Relaxed structures: TiZrPTe2

One point defect at a time was put into a sheet of TiZrPTe2: Te-on-P antisite; Ti vacancy; Te vacancy (next to 3 Ti). The perfect cell has 35 atoms. Its lattice was held, and the atoms relaxed.

A sheet of TiZrPTe2, relaxed in PBEsol (VASP):
35
Lattice="-1.8432 9.5774 0 -7.3727 -6.385 0 0 0 19.4493" pbc="T T F"
Te -7.373 -2.128 6.498
Te -3.686 -2.128 6.498
Te -5.53 1.064 6.498
Te -1.843 1.064 6.498
Te -7.373 4.257 6.498
Te -3.686 4.257 6.498
Te -1.843 7.449 6.498
Zr -7.373 -4.257 8.44
Zr -5.53 -1.064 8.44
Zr -1.843 -1.064 8.44
Zr -7.373 2.128 8.44
Zr -3.686 2.128 8.44
Zr -5.53 5.321 8.44
Zr -1.843 5.321 8.44
P -5.53 -3.192 9.912
P -7.373 0 9.912
P -3.686 0 9.912
P 0 0 9.912
P -5.53 3.192 9.912
P -1.843 3.192 9.912
P -3.686 6.385 9.912
Ti -7.373 -2.128 11.17
Ti -3.686 -2.128 11.17
Ti -5.53 1.064 11.17
Ti -1.843 1.064 11.17
Ti -7.373 4.257 11.17
Ti -3.686 4.257 11.17
Ti -1.843 7.449 11.17
Te -7.373 -4.257 12.955
Te -5.53 -1.064 12.955
Te -1.843 -1.064 12.955
Te -7.373 2.128 12.955
Te -3.686 2.128 12.955
Te -5.53 5.321 12.955
Te -1.843 5.321 12.955

A neutral Te-on-P antisite in a sheet of TiZrPTe2, 35-atom cell, relaxed in PBEsol (VASP):
35
Lattice="-1.8432 9.5774 0 -7.3727 -6.385 0 0 0 19.4493" pbc="T T F"
Te -3.726 -2.154 6.419
Te -7.375 -2.081 6.419
Te -5.487 1.042 6.419
Te -1.832 1.053 6.482
Te -7.388 4.253 6.482
Te -3.686 4.257 6.472
Te -1.839 7.464 6.482
Zr -7.379 -4.111 8.355
Zr -5.53 -1.064 8.417
Zr -1.966 -1.142 8.355
Zr -7.244 2.061 8.355
Zr -3.676 2.129 8.419
Zr -5.534 5.312 8.419
Zr -1.849 5.329 8.419
P -5.515 -3.173 9.891
P -7.363 -0.022 9.891
P -3.71 0.003 9.891
P -5.512 3.197 9.889
P -1.856 3.205 9.889
P -3.691 6.368 9.889
Te 0 0 10.114
Ti -7.364 -2.158 11.162
Ti -3.665 -2.106 11.162
Ti -5.559 1.071 11.162
Ti -3.686 4.257 11.163
Ti -2.133 1.228 11.269
Ti -7.086 4.426 11.269
Ti -1.84 7.116 11.269
Te -7.375 -4.267 12.939
Te -5.53 -1.064 12.946
Te -1.833 -1.061 12.939
Te -7.381 2.136 12.939
Te -3.802 2.184 13.078
Te -1.834 5.193 13.078
Te -5.424 5.393 13.078

A neutral Ti vacancy in a sheet of TiZrPTe2, 35-atom cell, relaxed in PBEsol (VASP):
34
Lattice="-1.8432 9.5774 0 -7.3727 -6.385 0 0 0 19.4493" pbc="T T F"
Te -7.379 -2.149 6.497
Te -3.692 -2.14 6.494
Te -5.537 1.075 6.494
Te -1.83 1.065 6.494
Te -7.373 4.257 6.508
Te -3.701 4.273 6.497
Te -1.822 7.454 6.497
Zr -5.54 -1.054 8.425
Zr -1.846 -1.078 8.425
Zr -3.673 2.133 8.425
Zr -1.843 5.321 8.436
Zr -7.351 -4.268 8.468
Zr -7.373 2.153 8.468
Zr -5.551 5.308 8.468
P -7.37 0.001 9.909
P -3.686 0 9.885
P -1.844 3.19 9.909
P -3.688 6.387 9.909
P -5.532 -3.203 9.967
P -9.206 3.196 9.967
P -5.537 3.199 9.967
Ti -7.376 -2.133 11.175
Ti -3.675 -2.114 11.165
Ti -5.522 1.047 11.165
Ti -1.862 1.067 11.165
Ti -3.689 4.262 11.175
Ti -1.838 7.448 11.175
Te -7.349 -4.286 12.879
Te -7.359 2.163 12.879
Te -5.566 5.315 12.879
Te -1.849 -1.102 12.967
Te -5.559 -1.041 12.967
Te -3.651 2.142 12.967
Te -1.843 5.321 12.979

A neutral Te vacancy (next to 3 Ti) in a sheet of TiZrPTe2, 35-atom cell, relaxed in PBEsol (VASP):
34
Lattice="-1.8432 9.5774 0 -7.3727 -6.385 0 0 0 19.4493" pbc="T T F"
Te -7.385 -2.141 6.49
Te -3.688 -2.137 6.502
Te -5.53 1.064 6.493
Te -1.826 1.061 6.49
Te -7.378 4.273 6.49
Te -3.678 4.259 6.502
Te -1.849 7.455 6.502
Zr -5.557 -1.076 8.426
Zr -1.847 -1.066 8.439
Zr -3.663 2.11 8.426
Zr -7.369 2.158 8.426
Zr -5.526 5.318 8.439
Zr -1.842 5.325 8.439
Zr -7.373 -4.257 8.486
P -5.549 -3.208 9.937
P -3.725 -0.037 9.884
P -0.004 0.024 9.937
P -7.386 0.052 9.884
P -5.478 3.178 9.884
P -1.82 3.184 9.937
P -3.686 6.385 9.932
Ti -7.381 -1.945 11.111
Ti -1.998 0.965 11.111
Ti -7.21 4.172 11.111
Ti -3.757 -2.163 11.184
Ti -5.53 1.064 11.163
Ti -3.621 4.213 11.184
Ti -1.838 7.528 11.184
Te -5.592 -1.074 12.98
Te -1.873 -1.057 12.971
Te -3.646 2.079 12.98
Te -7.35 2.188 12.98
Te -5.521 5.292 12.971
Te -1.822 5.343 12.971
